Relaxed structures: InAlO3

A uniaxial stress strained InAlO3 along [001]. Positive strain is tensile. Indices refer to the conventional cell of the ordered crystal (C2/m). The atoms and the rest of the lattice relaxed, so that the only stress is the imposed one.

InAlO3 (C2/m), +1.5% uniaxial strain along [001], relaxed in PBEsol (VASP):
{"group": "C2/m", "cell": {"a": 12.788, "b": 3.165, "c": 6.013, "beta": 101.85}, "sites": [["Al", "4i", 0.0904, 0, 0.7924], ["In", "4i", 0.1517, 0.5, 0.3115], ["O", "4i", 0.0218, 0.5, 0.748], ["O", "4i", 0.1544, 0, 0.0817], ["O", "4i", 0.1697, 0, 0.5756]]}

InAlO3 (C2/m), +3% uniaxial strain along [001], relaxed in PBEsol (VASP):
{"group": "C2/m", "cell": {"a": 12.728, "b": 3.159, "c": 6.102, "beta": 102.52}, "sites": [["Al", "4i", 0.0924, 0, 0.7936], ["In", "4i", 0.1512, 0.5, 0.3114], ["O", "4i", 0.0229, 0.5, 0.7483], ["O", "4i", 0.1547, 0, 0.0829], ["O", "4i", 0.1695, 0, 0.5756]]}

InAlO3 (C2/m), +4.5% uniaxial strain along [001], relaxed in PBEsol (VASP):
{"group": "C2/m", "cell": {"a": 12.658, "b": 3.153, "c": 6.191, "beta": 103.17}, "sites": [["Al", "4i", 0.0947, 0, 0.7953], ["In", "4i", 0.1506, 0.5, 0.3115], ["O", "4i", 0.0242, 0.5, 0.7496], ["O", "4i", 0.1555, 0, 0.0843], ["O", "4i", 0.1692, 0, 0.5754]]}

InAlO3 (C2/m), +4.5% uniaxial strain along [001], other dimensions held, relaxed in PBEsol (VASP):
{"group": "C2/m", "cell": {"a": 12.866, "b": 3.173, "c": 6.19, "beta": 101.69}, "sites": [["Al", "4i", 0.092, 0, 0.7963], ["In", "4i", 0.1508, 0.5, 0.3139], ["O", "4i", 0.0232, 0.5, 0.7487], ["O", "4i", 0.1512, 0, 0.0838], ["O", "4i", 0.1702, 0, 0.5784]]}
